Relaxed structures: Si

One point defect at a time was put into pure Si: Si vacancy; N interstitial. The perfect cell has 32 atoms. Its lattice was held, and the atoms relaxed.

A neutral N interstitial in Si (Ia-3), 32-atom cell, relaxed in r2SCAN (VASP):
33
Lattice="0 -6.644 -6.644 0 -6.644 6.644 -6.644 0 6.644" pbc="T T T"
Si -0.804 -5.84 -2.53
Si -4.281 -5.661 -1.051
Si -2.226 -4.467 -1.078
Si -0.976 -7.711 -1.048
Si -1.04 -10.891 0.926
Si -5.731 -5.551 0.853
Si -0.951 -4.368 0.912
Si -2.248 -7.605 0.953
Si -4.219 -8.836 1.313
Si -1.14 -2.37 2.202
Si -2.359 -12.294 2.266
Si -4.327 -10.989 2.299
Si -0.964 -8.972 2.317
Si -2.312 -5.646 2.279
Si -4.33 -4.353 2.317
Si -6.282 -7.219 2.392
N -4.697 -7.832 2.701
Si -5.66 -11.004 4.264
Si -4.153 -7.881 4.348
Si -1.004 -5.677 4.291
Si -2.376 -2.363 4.252
Si -2.157 -9.093 4.363
Si -5.595 -4.306 4.381
Si -4.341 -1.048 4.359
Si -5.685 -9.066 5.634
Si -4.259 -5.786 5.606
Si -2.369 -4.326 5.603
Si -0.94 -7.639 5.679
Si -5.605 -2.299 5.874
Si -2.445 -7.609 7.522
Si -4.351 -9.033 7.599
Si -5.619 -5.713 7.591
Si -5.63 -7.666 8.984

A neutral N interstitial in Si (Ia-3), 32-atom cell, relaxed in PBE (VASP):
33
Lattice="0 -6.6606 -6.6606 0 -6.6606 6.6606 -6.6606 0 6.6606" pbc="T T T"
Si -0.798 -5.854 -2.537
Si -0.984 -7.732 -1.059
Si -4.285 -5.682 -1.052
Si -2.231 -4.48 -1.081
Si -5.746 -5.563 0.845
Si -1.037 -10.907 0.919
Si -2.26 -7.611 0.943
Si -0.941 -4.375 0.904
Si -4.224 -8.858 1.317
Si -1.144 -2.377 2.195
Si -2.36 -12.325 2.277
Si -4.331 -11.015 2.307
Si -0.969 -8.99 2.322
Si -2.318 -5.655 2.283
Si -4.339 -4.358 2.334
Si -6.304 -7.231 2.394
N -4.703 -7.842 2.71
Si -2.391 -2.381 4.245
Si -5.678 -11.032 4.271
Si -1.001 -5.699 4.294
Si -2.156 -9.116 4.378
Si -4.167 -7.912 4.371
Si -5.609 -4.311 4.403
Si -4.355 -1.056 4.372
Si -4.263 -5.818 5.625
Si -2.382 -4.338 5.617
Si -5.716 -9.103 5.662
Si -0.93 -7.646 5.705
Si -5.622 -2.313 5.911
Si -2.466 -7.611 7.528
Si -4.362 -9.06 7.618
Si -5.633 -5.735 7.606
Si -5.651 -7.679 9.016
